Relaxed structures: CaFe2As2

In CaFe2As2, every Ca atom was replaced by Sr, La or Eu. Each began in the structure of CaFe2As2, and the atoms and the lattice relaxed within its symmetry.

CaFe2As2 (I4/mmm), relaxed in WC (GPAW):
{"group": "I4/mmm", "cell": {"a": 3.95, "c": 10.253}, "sites": [["As", "4e", 0, 0, 0.1363], ["Ca", "2b", 0, 0, 0.5], ["Fe", "4d", 0, 0.5, 0.25]]}

CaFe2As2 (I4/mmm), relaxed in AM05 (SIESTA):
{"group": "I4/mmm", "cell": {"a": 3.938, "c": 10.227}, "sites": [["As", "4e", 0, 0, 0.1357], ["Ca", "2b", 0, 0, 0.5], ["Fe", "4d", 0, 0.5, 0.25]]}

LaFe2As2 (I4/mmm), relaxed in WC (GPAW):
{"group": "I4/mmm", "cell": {"a": 3.965, "c": 10.757}, "sites": [["As", "4e", 0, 0, 0.1411], ["Fe", "4d", 0, 0.5, 0.25], ["La", "2b", 0, 0, 0.5]]}

LaFe2As2 (I4/mmm), relaxed in AM05 (SIESTA):
{"group": "I4/mmm", "cell": {"a": 3.983, "c": 10.582}, "sites": [["As", "4e", 0, 0, 0.1403], ["Fe", "4d", 0, 0.5, 0.25], ["La", "2b", 0, 0, 0.5]]}

EuFe2As2 (I4/mmm), spin-polarized, relaxed in PBEsol (our DFT code):
{"group": "I4/mmm", "cell": {"a": 3.931, "c": 10.361}, "sites": [["As", "4e", 0, 0, 0.1379], ["Eu", "2b", 0, 0, 0.5], ["Fe", "4d", 0, 0.5, 0.25]]}

SrFe2As2 (I4/mmm), held on the lattice of CaFe2As2, relaxed in PBEsol (our DFT code):
{"group": "I4/mmm", "cell": {"a": 3.93, "c": 10.189}, "sites": [["As", "4e", 0, 0, 0.1392], ["Fe", "4d", 0, 0.5, 0.25], ["Sr", "2b", 0, 0, 0.5]]}
